Relaxed structures: RuPtAgAl

In RuPtAgAl, every Ru atom was replaced by Cu, Mo or Rh. Each began in the structure of RuPtAgAl, and the atoms and the lattice relaxed within its symmetry.

RuPtAgAl (F-43m), spin-polarized, unstable to distortion according to a learned potential, relaxed in r2SCAN (our DFT code):
{"group": "F-43m", "cell": {"a": 6.245}, "sites": [["Ag", "4a", 0, 0, 0], ["Al", "4c", 0.25, 0.25, 0.25], ["Pt", "4d", 0.25, 0.25, 0.75], ["Ru", "4b", 0, 0, 0.5]]}

RuPtAgAl (F-43m), spin-polarized, unstable to distortion according to a learned potential, relaxed in LDA (GPAW):
{"group": "F-43m", "cell": {"a": 6.144}, "sites": [["Ag", "4a", 0, 0, 0], ["Al", "4c", 0.25, 0.25, 0.25], ["Pt", "4d", 0.25, 0.25, 0.75], ["Ru", "4b", 0, 0, 0.5]]}

RuPtAgAl (F-43m), spin-polarized, unstable to distortion according to a learned potential, relaxed in LAK (VASP) (doubtful):
{"group": "F-43m", "cell": {"a": 6.329}, "sites": [["Ag", "4a", 0, 0, 0], ["Al", "4c", 0.25, 0.25, 0.25], ["Pt", "4d", 0.25, 0.25, 0.75], ["Ru", "4b", 0, 0, 0.5]]}

RuPtAgAl (F-43m), spin-polarized, unstable to distortion according to a learned potential, relaxed in r2SCAN-L (VASP):
{"group": "F-43m", "cell": {"a": 6.267}, "sites": [["Ag", "4a", 0, 0, 0], ["Al", "4c", 0.25, 0.25, 0.25], ["Pt", "4d", 0.25, 0.25, 0.75], ["Ru", "4b", 0, 0, 0.5]]}

RuPtAgAl (F-43m), spin-polarized, unstable to distortion according to a learned potential, relaxed in HSE06 (our DFT code):
{"group": "F-43m", "cell": {"a": 6.266}, "sites": [["Ag", "4a", 0, 0, 0], ["Al", "4c", 0.25, 0.25, 0.25], ["Pt", "4d", 0.25, 0.25, 0.75], ["Ru", "4b", 0, 0, 0.5]]}

CuPtAgAl (F-43m), unstable to distortion according to a learned potential, relaxed in r2SCAN (our DFT code):
{"group": "F-43m", "cell": {"a": 6.163}, "sites": [["Ag", "4a", 0, 0, 0], ["Al", "4c", 0.25, 0.25, 0.25], ["Cu", "4b", 0, 0, 0.5], ["Pt", "4d", 0.25, 0.25, 0.75]]}

CuPtAgAl (F-43m), unstable to distortion according to a learned potential, relaxed in PBEsol (our DFT code):
{"group": "F-43m", "cell": {"a": 6.134}, "sites": [["Ag", "4a", 0, 0, 0], ["Al", "4c", 0.25, 0.25, 0.25], ["Cu", "4b", 0, 0, 0.5], ["Pt", "4d", 0.25, 0.25, 0.75]]}

CuPtAgAl (F-43m), unstable to distortion according to a learned potential, relaxed in LDA (GPAW):
{"group": "F-43m", "cell": {"a": 6.08}, "sites": [["Ag", "4a", 0, 0, 0], ["Al", "4c", 0.25, 0.25, 0.25], ["Cu", "4b", 0, 0, 0.5], ["Pt", "4d", 0.25, 0.25, 0.75]]}

CuPtAgAl (F-43m), unstable to distortion according to a learned potential, relaxed in LAK (VASP):
{"group": "F-43m", "cell": {"a": 6.27}, "sites": [["Ag", "4a", 0, 0, 0], ["Al", "4c", 0.25, 0.25, 0.25], ["Cu", "4b", 0, 0, 0.5], ["Pt", "4d", 0.25, 0.25, 0.75]]}

CuPtAgAl (F-43m), unstable to distortion according to a learned potential, relaxed in r2SCAN-L (VASP):
{"group": "F-43m", "cell": {"a": 6.202}, "sites": [["Ag", "4a", 0, 0, 0], ["Al", "4c", 0.25, 0.25, 0.25], ["Cu", "4b", 0, 0, 0.5], ["Pt", "4d", 0.25, 0.25, 0.75]]}

CuPtAgAl (F-43m), unstable to distortion according to a learned potential, relaxed in HSE06 (our DFT code):
{"group": "F-43m", "cell": {"a": 6.185}, "sites": [["Ag", "4a", 0, 0, 0], ["Al", "4c", 0.25, 0.25, 0.25], ["Cu", "4b", 0, 0, 0.5], ["Pt", "4d", 0.25, 0.25, 0.75]]}

MoPtAgAl (F-43m), spin-polarized, unstable to distortion according to a learned potential, relaxed in PBEsol (our DFT code):
{"group": "F-43m", "cell": {"a": 6.269}, "sites": [["Ag", "4a", 0, 0, 0], ["Al", "4c", 0.25, 0.25, 0.25], ["Mo", "4b", 0, 0, 0.5], ["Pt", "4d", 0.25, 0.25, 0.75]]}

MoPtAgAl (F-43m), spin-polarized, unstable to distortion according to a learned potential, relaxed in LDA (GPAW):
{"group": "F-43m", "cell": {"a": 6.215}, "sites": [["Ag", "4a", 0, 0, 0], ["Al", "4c", 0.25, 0.25, 0.25], ["Mo", "4b", 0, 0, 0.5], ["Pt", "4d", 0.25, 0.25, 0.75]]}

MoPtAgAl (F-43m), spin-polarized, unstable to distortion according to a learned potential, relaxed in LAK (VASP):
{"group": "F-43m", "cell": {"a": 6.419}, "sites": [["Ag", "4a", 0, 0, 0], ["Al", "4c", 0.25, 0.25, 0.25], ["Mo", "4b", 0, 0, 0.5], ["Pt", "4d", 0.25, 0.25, 0.75]]}

MoPtAgAl (F-43m), spin-polarized, unstable to distortion according to a learned potential, relaxed in HSE06 (our DFT code):
{"group": "F-43m", "cell": {"a": 6.313}, "sites": [["Ag", "4a", 0, 0, 0], ["Al", "4c", 0.25, 0.25, 0.25], ["Mo", "4b", 0, 0, 0.5], ["Pt", "4d", 0.25, 0.25, 0.75]]}

RhPtAgAl (F-43m), unstable to distortion according to a learned potential, relaxed in PBEsol (our DFT code):
{"group": "F-43m", "cell": {"a": 6.196}, "sites": [["Ag", "4a", 0, 0, 0], ["Al", "4c", 0.25, 0.25, 0.25], ["Pt", "4d", 0.25, 0.25, 0.75], ["Rh", "4b", 0, 0, 0.5]]}

RhPtAgAl (F-43m), unstable to distortion according to a learned potential, relaxed in LDA (GPAW):
{"group": "F-43m", "cell": {"a": 6.151}, "sites": [["Ag", "4a", 0, 0, 0], ["Al", "4c", 0.25, 0.25, 0.25], ["Pt", "4d", 0.25, 0.25, 0.75], ["Rh", "4b", 0, 0, 0.5]]}

RhPtAgAl (F-43m), unstable to distortion according to a learned potential, relaxed in LAK (VASP):
{"group": "F-43m", "cell": {"a": 6.34}, "sites": [["Ag", "4a", 0, 0, 0], ["Al", "4c", 0.25, 0.25, 0.25], ["Pt", "4d", 0.25, 0.25, 0.75], ["Rh", "4b", 0, 0, 0.5]]}

RhPtAgAl (F-43m), unstable to distortion according to a learned potential, relaxed in r2SCAN-L (VASP):
{"group": "F-43m", "cell": {"a": 6.266}, "sites": [["Ag", "4a", 0, 0, 0], ["Al", "4c", 0.25, 0.25, 0.25], ["Pt", "4d", 0.25, 0.25, 0.75], ["Rh", "4b", 0, 0, 0.5]]}

RhPtAgAl (F-43m), unstable to distortion according to a learned potential, relaxed in HSE06 (our DFT code):
{"group": "F-43m", "cell": {"a": 6.22}, "sites": [["Ag", "4a", 0, 0, 0], ["Al", "4c", 0.25, 0.25, 0.25], ["Pt", "4d", 0.25, 0.25, 0.75], ["Rh", "4b", 0, 0, 0.5]]}
